Relaxed structures: MoReS6

In MoReS6, every Mo atom was replaced by Cr or W. Each began in the structure of MoReS6, and the atoms and the lattice relaxed within its symmetry.

CrReS6 (P4/m), held on the lattice of MoReS6, relaxed in PBEsol (doubtful):
{"group": "P4/m", "cell": {"a": 5.949, "c": 4.561}, "sites": [["Cr", "1d", 0.5, 0.5, 0.5], ["Re", "1b", 0, 0, 0.5], ["S", "1a", 0, 0, 0], ["S", "1c", 0.5, 0.5, 0], ["S", "4k", 0.1318, 0.6228, 0.5]]}
